Tetragonal W7Ni from first principles

W7Ni was built from V7Ni (I4/mmm) by replacing V by Ta, then replacing Ta by W.

How was it computed?
We optimised the atoms and lattice with plane-wave r2SCAN in VASP, keeping the symmetry. For comparison we relaxed it with the machine-learned potential MACE-MPA-0.

Computing times, on virtual CPUs of a shared Intel Xeon server
Method | k-points | One run
r2SCAN (VASP) | 8×8×8 | not given
r2SCAN (GPAW) | 8×8×8 | 6.5 min on 8 CPUs
MACE-MPA-0 | n/a | under 1 s on 1 CPU
PBEsol+DMFT (w2dynamics) | 8×8×8 | not given
One run is the wall time to compute the 8-atom cell from scratch, at fixed geometry with those k-points, plus any analysis of its bands, orbitals and charges, which differs between methods. DMFT's k-points and times are for primitive cells, which can have fewer atoms, and one run covers its bands and all the iterations of its loop.

The properties listed below are for a state with no moment on Ni. The density of states is a broadened average over interpolated bands, and can be 20% or more from the value at the Fermi level itself. A review of the runs doubts the density of states, as the average over energy may be far from the value at the Fermi level itself, and can even change the other way.

What does the calculation predict?
Formation energy (eV/atom): r2SCAN gives 0.164, MACE-MPA-0 gives 0.133
Volume per atom (Å³): r2SCAN gives 15.44, MACE-MPA-0 gives 15.52
Bulk modulus (GPa): MACE-MPA-0 gives 294
Density of states at E_F (states/eV per atom): r2SCAN gives 0.65

It has no band gap in r2SCAN, and the states at the Fermi level are mainly W d and Ni d. Dynamical mean-field theory (PBEsol+DMFT in w2dynamics; U = 8.5 eV and J = 0.93 eV on Ni d) describes the paramagnet at 600 K. Such results depend on U and J. The paramagnet is a Fermi liquid. It has a mass enhancement of 1.1 and no large unscreened d moment.

What is known of its stability?
At 0 K, MACE-MPA-0 finds no imaginary vibration in a supercell of 64 atoms. In r2SCAN it is unstable against its elements.

Where are the atoms?
{"space_group": "I4/mmm (No. 139)", "abc_angstrom": [4.455, 4.455, 12.451], "angles": [90, 90, 90], "sites": [["W", "2a", 0, 0, 0], ["W", "4e", 0, 0, 0.2519], ["W", "8g", 0, 0.5, 0.1243], ["Ni", "2b", 0, 0, 0.5]]}